Relaxed structures from a DFT study of interstitial Pt in MgO (Fm-3m)

They can include metastable forms and reference structures, such as a clean host or a free molecule. Learned potentials proposed many of the starting structures, and made any amorphous part.

A periodic cell (Mg39O39Pt, charge +4), relaxed in DD-RSH-CAM:
79
Lattice="-6.306 4.204 6.306 -6.306 -6.306 4.204 6.306 4.204 6.306" pbc="T T T"
O -2.043 -2.113 2.106
Mg -2.04 0.033 2.076
O 0.014 0.039 2.099
Mg -2.063 2.093 4.13
Mg -4.286 -4.172 4.184
O -4.178 -2.068 4.178
Mg -2.111 -1.995 4.178
O -2.044 0.037 4.191
Mg 0.026 0.1 4.187
O -4.185 2.143 4.18
O 0.007 2.169 4.224
Mg -4.087 0.066 4.251
Mg 2.053 2.137 4.262
Mg -2.366 3.985 6.004
Mg -6.309 0.049 6.215
Mg -6.305 -4.168 6.292
O -4.261 -4.127 6.283
O -6.304 -2.03 6.292
Mg -4.282 -1.971 6.277
O -2.095 -1.971 6.283
O 0.028 0.027 6.284
O -4.209 0.051 6.288
Mg -2.066 0.054 6.298
Mg 0.02 2.048 6.306
O -6.304 2.126 6.287
Mg -4.248 2.096 6.304
O -2.081 2.112 6.274
O 2.112 2.149 6.314
O -8.381 -2.063 8.347
Mg -6.281 -2.099 8.333
Mg -8.405 0.018 8.318
Mg -4.128 0.047 8.336
Mg -6.286 2.192 8.333
O -4.195 -2.053 8.404
O -6.267 0.039 8.449
Mg 0.025 0.028 8.395
O -2.081 0.05 8.408
Mg 2.235 2.028 8.385
O -4.223 2.111 8.391
Mg -2.11 2.099 8.41
O 0.051 2.079 8.386
Mg -4.25 4.226 8.406
O 2.248 4.241 8.395
Mg -2.068 -1.982 8.462
O -2.256 4.108 8.477
Mg 0.453 3.888 8.659
Pt -6.183 0.132 10.418
O -10.542 -2.064 10.47
Mg -4.096 -2.104 10.492
Mg 0.008 -2.06 10.489
O -2.072 -2.05 10.497
Mg -2.014 0.05 10.504
O 0.013 0.03 10.494
O -4.218 0.066 10.462
O -6.26 2.094 10.463
O -2.078 2.124 10.503
Mg -0.006 2.074 10.545
Mg -4.122 2.21 10.482
Mg -2.111 4.234 10.509
O -4.216 4.26 10.511
O 0.039 4.256 10.473
O -2.085 6.367 10.496
O -6.264 -1.926 10.565
O -8.243 0.019 10.562
Mg 0.024 6.362 10.555
Mg -7.451 -1.159 11.824
O -6.224 0.086 12.468
O -2.07 0.043 12.58
Mg -4.097 0.06 12.632
O -4.196 2.134 12.57
Mg -2.087 2.143 12.579
Mg -6.277 2.213 12.624
Mg -4.181 4.231 12.585
O -2.072 4.249 12.584
Mg -2.076 6.341 12.594
Mg -8.746 0.424 12.865
Mg -4.25 2.141 14.629
O -6.303 2.127 14.675
O -4.151 4.21 14.716

A periodic cell (Mg39O39Pt, charge +3, net moment 1 μB), relaxed in DD-RSH-CAM:
79
Lattice="-6.306 4.204 6.306 -6.306 -6.306 4.204 6.306 4.204 6.306" pbc="T T T"
Mg -2.206 0.021 2.047
O -2.112 -2.083 2.115
O -0.008 0.002 2.262
Mg -4.233 -4.247 4.107
Mg -0.561 -0.533 4.088
Mg -2.288 -2.271 4.227
O -4.255 -2.183 4.245
Mg -4.264 0.012 4.185
O -2.307 -0.025 4.194
Pt 1.061 1.069 4.193
O -4.226 2.136 4.194
Mg -2.228 2.158 4.189
O -0.306 2.411 4.188
Mg 2.686 2.666 4.294
O 0.163 0.171 5.817
O 2.135 2.13 6.119
Mg -6.426 -4.103 6.281
O -6.295 -2.066 6.296
O -2.091 -2.086 6.294
Mg -4.248 -1.984 6.321
Mg -6.29 0.019 6.296
O -4.227 0.038 6.296
Mg -2.212 0.073 6.27
Mg -4.208 2.122 6.301
O -2.133 2.125 6.3
O -6.266 2.151 6.33
Mg -0.097 2.243 6.302
O -4.341 -4.348 6.768
O -1.991 0.061 8.333
O 0.045 2.101 8.344
O -8.472 -2.025 8.397
Mg -6.348 -1.975 8.388
O -4.147 -1.896 8.389
Mg -1.892 -1.903 8.359
Mg -8.402 0.011 8.387
O -6.318 0.021 8.398
Mg -4.186 0.067 8.397
Mg -6.269 2.021 8.384
O -4.186 2.083 8.398
Mg -2.058 2.11 8.404
Mg 2.095 2.118 8.386
Mg -4.082 4.091 8.384
O -2.046 4.211 8.386
Mg 0.028 4.213 8.386
O 2.086 4.183 8.357
Mg 0.054 0.073 8.478
Mg -12.579 -2.09 10.507
O -10.529 -2.071 10.546
Mg -8.426 -2.08 10.487
O -6.298 -2.055 10.493
O -2.066 -2.092 10.471
Mg -4.215 -1.991 10.507
Mg -6.3 -0.037 10.494
O -4.168 0.009 10.493
Mg -2.083 0.018 10.504
O 0.035 -0.021 10.543
O -6.34 1.926 10.502
Mg -4.138 2.004 10.503
O -2.015 2.054 10.494
Mg 0.014 2.108 10.52
O -3.874 3.925 10.498
Mg -1.952 4.176 10.498
O 0.045 4.2 10.492
Mg 0.083 6.324 10.502
O -1.874 6.361 10.493
O -8.494 -0.032 10.558
Mg -8.274 -0.042 12.621
O -6.259 -0.009 12.595
Mg -4.195 0.01 12.595
O -2.136 -0.009 12.586
Mg -6.24 2.013 12.57
O -4.193 2.096 12.594
Mg -2.09 2.116 12.599
Mg -4.06 4.132 12.611
O -2.043 4.242 12.61
Mg -1.974 6.313 12.64
O -6.231 2.213 14.646
Mg -4.195 2.125 14.677
O -4.214 4.254 14.655

A periodic cell (Mg39O39Pt, charge +2), relaxed in DD-RSH-CAM:
79
Lattice="-6.306 4.204 6.306 -6.306 -6.306 4.204 6.306 4.204 6.306" pbc="T T T"
O -2.104 -2.146 2.09
Mg -2.038 -0.127 2.09
O 0.034 -0.014 2.089
Mg -4.217 -4.249 4.204
O -4.251 -2.275 4.199
Mg -2.057 -2.211 4.207
O -1.786 -0.306 4.198
Mg 0.122 -0.046 4.201
Pt -3.154 1.05 4.196
O 0.184 2.14 4.203
Mg 2.157 2.105 4.206
Mg -1.574 2.612 4.447
O -4.05 0.16 5.852
Mg -6.223 -4.261 6.345
O -4.185 -4.221 6.304
Mg -4.158 -2.18 6.26
O -6.309 -2.105 6.302
O -2.106 -2.121 6.303
Mg -6.399 0.048 6.261
Mg -1.984 -0.049 6.31
O 0.04 0.009 6.318
O -6.347 2.106 6.311
O 2.12 2.09 6.3
Mg -4.274 2.219 6.31
O -1.976 2.219 6.346
Mg 2.099 4.184 6.331
O 4.174 4.21 6.344
Mg 0.096 2.091 6.383
O -8.564 -4.367 6.743
O -4.156 -2.015 8.346
O -6.216 0.041 8.336
Mg -0.103 4.206 8.327
Mg -2.116 -2.09 8.386
O -8.368 -1.937 8.407
Mg -6.133 -1.938 8.364
Mg -8.403 0.036 8.402
O -2.131 0.02 8.367
Mg -0.018 -0.008 8.406
Mg 2.112 2.002 8.351
Mg -6.282 2.094 8.407
O -4.182 2.087 8.364
Mg -2.107 2.113 8.377
O 1.967 4.079 8.364
Mg -4.193 4.2 8.404
O -2.128 4.208 8.409
Mg -4.165 0.051 8.486
O -0.016 2.077 8.462
Mg 1.569 3.688 10.267
O -6.298 -2.086 10.449
Mg -2.147 -0.059 10.43
O -10.515 -2.068 10.515
Mg -0.03 -2.103 10.504
O -8.39 -0.003 10.507
Mg -6.296 0 10.506
O -4.183 -0.028 10.545
Mg -0.18 1.93 10.546
O -6.232 2.031 10.501
Mg -4.198 2.083 10.526
O -4.18 4.178 10.498
Mg -2.164 4.193 10.502
O -0.191 4.158 10.505
O -2.133 6.325 10.515
Mg -0.128 6.344 10.506
O 1.78 6.605 10.506
Mg -8.426 -2.009 10.563
O -0.097 -0.049 10.576
O -2.157 2.007 10.566
Mg -8.416 0.002 12.619
O -6.354 -0.017 12.593
Mg -4.331 0.043 12.601
Mg -6.31 2.098 12.609
O -4.208 2.113 12.608
Mg -4.203 4.194 12.599
O -2.129 4.213 12.608
Mg -2.121 6.302 12.609
Mg -2.155 2.169 12.652
O -6.387 2.164 14.717
Mg -4.256 2.204 14.704
O -4.23 4.2 14.711

A periodic cell (Mg39O39Pt, charge +1, net moment 1 μB), relaxed in DD-RSH-CAM:
79
Lattice="-6.306 4.204 6.306 -6.306 -6.306 4.204 6.306 4.204 6.306" pbc="T T T"
Mg -2.016 -0.119 2.014
O -2.101 -2.143 2.07
O 0.036 -0.012 2.06
Pt -3.045 1.162 3.957
Mg -4.229 -4.23 4.198
O -4.242 -2.236 4.196
Mg -2.057 -2.194 4.19
Mg -4.64 -0.418 4.19
O -1.781 -0.295 4.157
Mg 0.111 -0.034 4.186
O 0.173 2.129 4.195
Mg 2.151 2.102 4.192
Mg -1.538 2.651 4.61
O -4.229 -0.014 6.197
Mg -6.288 -4.237 6.305
O -4.195 -4.214 6.294
Mg -4.179 -2.155 6.295
O -6.311 -2.109 6.292
O -2.107 -2.116 6.292
Mg -6.371 0.025 6.294
Mg -2.057 -0.032 6.276
O 0.026 0.01 6.306
O -6.338 2.101 6.292
O 2.123 2.082 6.301
Mg -4.252 2.15 6.271
Mg 2.101 4.182 6.302
O 4.188 4.184 6.297
Mg 0.115 2.064 6.418
O -2.019 2.181 6.399
Mg -6.14 -1.944 8.347
O -4.165 -2.066 8.377
Mg -2.113 -2.08 8.389
O -8.378 -1.945 8.398
Mg -8.41 0.031 8.385
O -6.268 0.033 8.367
Mg -4.172 0.037 8.369
O -2.126 0.011 8.373
Mg -0.033 -0.013 8.398
Mg 2.109 2.042 8.386
Mg -6.282 2.097 8.394
O -4.197 2.1 8.362
Mg -2.117 2.102 8.401
O -0.015 2.073 8.442
O 1.979 4.093 8.361
Mg -4.205 4.204 8.388
O -2.12 4.22 8.411
Mg -0.062 4.193 8.367
O -6.328 -2.123 10.439
O -10.504 -2.077 10.501
O -8.402 0.007 10.502
Mg -6.299 -0.002 10.477
O -4.209 -0.032 10.488
Mg -2.142 -0.047 10.487
O -0.043 -0.037 10.511
O -6.237 2.035 10.489
Mg -0.141 1.964 10.51
Mg -4.2 2.082 10.485
O -2.143 2.055 10.502
O -4.188 4.187 10.486
Mg -2.152 4.186 10.497
O -0.154 4.165 10.498
O -2.122 6.315 10.499
Mg -0.11 6.345 10.485
O 1.791 6.612 10.464
Mg -8.444 -1.989 10.601
Mg -4.328 0.061 12.519
Mg -8.419 0.014 12.613
O -6.354 -0.016 12.568
O -2.108 -0.019 12.583
Mg -6.317 2.111 12.593
O -4.21 2.119 12.577
Mg -2.132 2.105 12.611
Mg -4.194 4.188 12.591
O -2.121 4.2 12.594
Mg -2.114 6.289 12.59
O -6.382 2.162 14.697
Mg -4.24 2.199 14.686
O -4.223 4.205 14.7
Mg -6.312 2.096 16.781

A periodic cell (Mg39O39Pt), relaxed in DD-RSH-CAM:
79
Lattice="-6.306 4.204 6.306 -6.306 -6.306 4.204 6.306 4.204 6.306" pbc="T T T"
Mg -2.05 -0.046 2.019
O 0.039 -0.008 2.049
O -2.103 -2.134 2.066
Pt -3.145 1.062 4.001
O -1.772 -0.314 4.149
Mg -4.227 -4.231 4.19
O -4.242 -2.238 4.215
Mg -2.068 -2.193 4.189
Mg 0.108 -0.028 4.181
O 0.141 2.139 4.193
Mg 2.135 2.089 4.202
Mg -4.674 -0.462 4.488
Mg -1.628 2.567 4.505
Mg -2.083 -0.008 6.246
Mg -4.228 2.12 6.242
Mg -6.308 -4.228 6.27
O -4.199 -4.224 6.3
O -6.3 -2.097 6.283
O -2.115 -2.122 6.301
O 0.028 0.016 6.299
O -6.34 2.097 6.297
O 2.122 2.07 6.285
Mg -4.183 -2.195 6.371
O -4.322 -0.108 6.397
Mg -6.407 0.027 6.371
Mg 0.1 2.092 6.395
O -1.981 2.216 6.399
O 2.009 4.115 8.257
O -4.173 -2.104 8.414
Mg -2.106 -2.076 8.39
O -8.369 -1.969 8.395
Mg -6.173 -1.968 8.374
Mg -8.42 0.027 8.399
O -6.31 0.029 8.409
Mg -4.186 0.031 8.394
O -2.116 0.018 8.365
Mg -0.019 -0.005 8.378
Mg -6.292 2.109 8.401
O -4.195 2.11 8.356
Mg -2.106 2.119 8.388
O 0.004 2.084 8.435
Mg 2.113 2.095 8.395
Mg -4.202 4.2 8.377
O -2.108 4.232 8.409
Mg -0.005 4.204 8.382
O -6.319 -2.099 10.445
O -10.497 -2.08 10.494
Mg -4.2 -2.118 10.483
O -2.102 -2.121 10.48
O -8.412 0.003 10.507
Mg -6.296 -0.001 10.49
O -4.205 -0.011 10.469
Mg -2.122 -0.029 10.463
O -0.006 -0.034 10.465
O -6.231 2.038 10.493
Mg -0.14 1.959 10.482
Mg -4.194 2.087 10.476
O -2.136 2.096 10.457
O -4.183 4.192 10.482
Mg -2.138 4.19 10.489
O -0.143 4.165 10.515
O -2.126 6.31 10.495
Mg -0.109 6.334 10.479
O 1.769 6.625 10.452
Mg -8.416 -2.011 10.585
O -2.02 0.071 12.441
Mg -4.255 0.039 12.527
Mg -8.411 0.003 12.607
O -6.344 -0.011 12.565
Mg -6.308 2.107 12.589
O -4.2 2.128 12.564
Mg -2.118 2.09 12.576
Mg -4.193 4.196 12.593
O -2.124 4.2 12.598
Mg -2.118 6.301 12.595
O -6.38 2.167 14.683
Mg -4.233 2.196 14.676
O -4.209 4.214 14.693
Mg -6.307 2.096 16.77

A periodic cell (Mg39O39Pt, charge +3, atomic moments summing to 0.9 μB), relaxed in r2SCAN:
79
Lattice="-6.306 4.204 6.306 -6.306 -6.306 4.204 6.306 4.204 6.306" pbc="T T T"
O -2.134 -2.105 2.08
O 0.039 -0.056 2.101
Mg -2.066 -0.001 2.088
Mg -2.2 -2.136 4.135
O -2 -0.071 4.142
Mg -4.184 -0.015 4.135
Mg 0.054 0.057 4.133
Mg -4.265 -4.22 4.197
O -4.225 -2.113 4.166
Mg 2.072 2.019 4.245
O -4.171 2.084 4.2
Mg -2.085 2.089 4.189
O 0.029 2.132 4.223
O -4.155 -0.015 6.104
Mg -1.904 -0.045 6.117
Mg -4.243 -2.09 6.199
O 0.073 -0.066 6.2
Mg -6.338 -0.021 6.17
Mg -4.22 2.107 6.199
Mg -6.293 -4.202 6.302
O -6.294 -2.116 6.271
O -2.089 -2.115 6.291
O -6.298 2.087 6.26
O -2.077 2.058 6.303
Mg 0.03 2.091 6.292
O 2.087 2.131 6.277
Mg -2.203 4.146 6.278
Mg -6.281 4.185 6.295
O -4.221 4.161 6.324
O 4.26 4.18 6.298
O -4.252 -4.166 6.383
Mg 2.222 4.174 6.418
Mg -3.633 0.105 7.858
O -6.628 -0.016 8.083
Mg -6.427 -2.132 8.308
Mg -6.401 2.105 8.268
O -8.445 -2.13 8.416
Mg -1.98 -2.094 8.447
Mg -8.541 -0.016 8.359
O -1.876 -0.013 8.359
Mg 0.086 -0.01 8.385
O -4.165 1.965 8.374
Mg -1.976 2.133 8.405
O 0.041 2.118 8.361
Mg 2.1 2.094 8.389
Mg -4.21 4.188 8.392
O -2.104 4.221 8.381
O 2.118 4.192 8.425
O -4.322 -1.695 8.534
Mg 0.04 4.172 8.485
Pt -5.245 -0.014 9.446
O -6.163 1.669 10.356
O -6.321 -1.993 10.515
O -8.609 -0.014 10.529
Mg -1.943 -0.011 10.53
O 0.047 -0.017 10.511
O -2.042 2.103 10.472
Mg 0.018 2.091 10.492
O -4.208 4.147 10.462
Mg -2.095 4.19 10.497
O -0.009 4.196 10.484
Mg 0.004 6.295 10.549
O -2.18 6.35 10.542
Mg -4.059 2.105 10.582
O -3.856 -0.012 10.806
Mg -6.851 -0.132 11.027
O -2.159 4.192 12.538
O -4.191 2.088 12.619
Mg -2.089 2.089 12.598
Mg -4.192 4.175 12.587
Mg -2.115 6.279 12.596
Mg -4.148 -0.006 12.719
O -2.021 -0.015 12.657
Mg -6.242 2.062 12.689
Mg -8.582 0.019 12.772
O -6.332 -0.013 12.783
O -6.261 2.087 14.722
Mg -4.199 2.087 14.703
O -4.226 4.195 14.684

A periodic cell (Mg39O39Pt, charge +3, atomic moments summing to 0.9 μB), relaxed in r2SCAN:
79
Lattice="-6.306 4.204 6.306 -6.306 -6.306 4.204 6.306 4.204 6.306" pbc="T T T"
O -2.11 -2.148 2.117
Mg -2.006 -0.14 2.099
O 0.032 -0.021 2.105
Mg -4.775 -0.55 4.098
Mg -4.224 -4.273 4.219
O -4.253 -2.304 4.219
Mg -2.07 -2.238 4.226
O -1.779 -0.324 4.22
Mg 0.134 -0.049 4.221
Pt -3.163 1.038 4.217
O 0.201 2.121 4.218
Mg 2.163 2.095 4.22
Mg -1.556 2.619 4.337
O -4.086 0.125 5.898
O -2.086 2.108 6.197
Mg -6.208 -4.273 6.34
O -4.183 -4.242 6.317
Mg -4.165 -2.209 6.294
O -6.319 -2.117 6.32
O -2.114 -2.137 6.32
Mg -1.98 -0.1 6.336
Mg -6.428 0.038 6.298
O 0.037 0.008 6.334
O -6.362 2.093 6.33
O 2.12 2.12 6.349
Mg -4.324 2.213 6.336
O 0.002 4.177 6.289
Mg 2.108 4.188 6.322
Mg 6.27 4.189 6.307
Mg 0.101 2.074 6.365
O 4.166 4.202 6.362
O -8.551 -4.358 6.74
Mg -2.115 -2.106 8.406
O -4.157 -2.026 8.37
O -8.381 -1.931 8.42
Mg -6.132 -1.942 8.389
Mg -8.412 0.039 8.419
O -6.229 0.032 8.363
O -2.131 0.019 8.377
Mg -0.018 -0.015 8.421
Mg 2.118 1.995 8.403
Mg -6.293 2.086 8.435
O -4.189 2.074 8.379
Mg -2.132 2.089 8.419
Mg -4.203 4.185 8.416
O -2.144 4.157 8.392
Mg -0.126 4.202 8.377
Mg -4.174 0.041 8.491
O -0.026 2.099 8.451
O 2.063 4.169 8.545
O -10.526 -2.086 10.522
Mg -8.448 -2.025 10.542
Mg -2.157 -0.071 10.453
O -8.4 -0.026 10.518
Mg -6.313 -0.013 10.523
O -6.249 2.028 10.522
Mg -4.216 2.077 10.538
O -4.182 4.174 10.519
Mg -2.188 4.181 10.521
O -0.226 4.155 10.523
O -2.149 6.307 10.527
Mg -0.159 6.326 10.521
O 1.754 6.602 10.521
O -0.102 -0.062 10.581
O -4.199 -0.048 10.567
Mg -0.198 1.913 10.555
O -2.174 1.996 10.576
Mg -8.426 -0.018 12.623
O -6.366 -0.038 12.611
Mg -4.349 0.072 12.609
Mg -6.319 2.087 12.626
O -4.216 2.109 12.625
Mg -4.21 4.193 12.627
O -2.148 4.213 12.628
Mg -2.127 6.296 12.631
Mg -2.166 2.179 12.652
O -6.387 2.147 14.729
Mg -4.26 2.209 14.72
O -4.237 4.2 14.732
